Relaxed structures: Tl2HfCl2Br4

In Tl2HfCl2Br4, every Tl atom was replaced by K, Ag or Au. Each began in the structure of Tl2HfCl2Br4, and the atoms and the lattice relaxed within its symmetry.

K2HfCl2Br4 (C2/m), relaxed in PBEsol:
{"group": "C2/m", "cell": {"a": 12.458, "b": 7.397, "c": 7.477, "beta": 126.74}, "sites": [["Br", "8j", 0.0372, 0.2481, 0.7947], ["Cl", "4i", 0.2381, 0, 0.305], ["Hf", "2a", 0, 0, 0], ["K", "4i", 0.2475, 0, 0.7356]]}

Ag2HfCl2Br4 (C2/m), unstable to distortion according to a learned potential, relaxed in r2SCAN:
{"group": "C2/m", "cell": {"a": 11.707, "b": 7.477, "c": 6.699, "beta": 117.38}, "sites": [["Ag", "4i", 0.2305, 0, 0.6482], ["Br", "8j", 0.0733, 0.2497, 0.3098], ["Cl", "4i", 0.2142, 0, 0.0198], ["Hf", "2a", 0, 0, 0]]}

Ag2HfCl2Br4 (C2/m), unstable to distortion according to a learned potential, relaxed in PBEsol:
{"group": "C2/m", "cell": {"a": 11.685, "b": 7.412, "c": 6.517, "beta": 117.02}, "sites": [["Ag", "4i", 0.2279, 0, 0.6339], ["Br", "8j", 0.0763, 0.2534, 0.3138], ["Cl", "4i", 0.2098, 0, 0.0057], ["Hf", "2a", 0, 0, 0]]}

Au2HfCl2Br4 (C2/m), unstable to distortion according to a learned potential, relaxed in PBEsol (doubtful: two programs disagree under PBEsol):
{"group": "C2/m", "cell": {"a": 10.558, "b": 8.153, "c": 7.583, "beta": 111.0}, "sites": [["Au", "4i", 0.0525, 0.5, 0.2052], ["Br", "8j", 0.0737, 0.2112, 0.2857], ["Cl", "4i", 0.2247, 0, 0.9997], ["Hf", "2a", 0, 0, 0]]}

Au2HfCl2Br4 (C2/m), held on the lattice of Tl2HfCl2Br4, relaxed in r2SCAN (doubtful: two programs disagree under PBEsol):
{"group": "C2/m", "cell": {"a": 12.454, "b": 7.483, "c": 7.621, "beta": 127.27}, "sites": [["Au", "4i", 0.183, 0.5, 0.2141], ["Br", "8j", 0.0844, 0.2546, 0.879], ["Cl", "4i", 0.2184, 0, 0.3902], ["Hf", "2a", 0, 0, 0]]}

Au2HfCl2Br4 (C2/m), held on the lattice of Tl2HfCl2Br4, relaxed in PBEsol (doubtful: two programs disagree under PBEsol):
{"group": "C2/m", "cell": {"a": 12.247, "b": 7.355, "c": 7.502, "beta": 127.23}, "sites": [["Au", "4i", 0.1735, 0.5, 0.2069], ["Br", "8j", 0.0854, 0.2566, 0.8771], ["Cl", "4i", 0.2207, 0, 0.3951], ["Hf", "2a", 0, 0, 0]]}
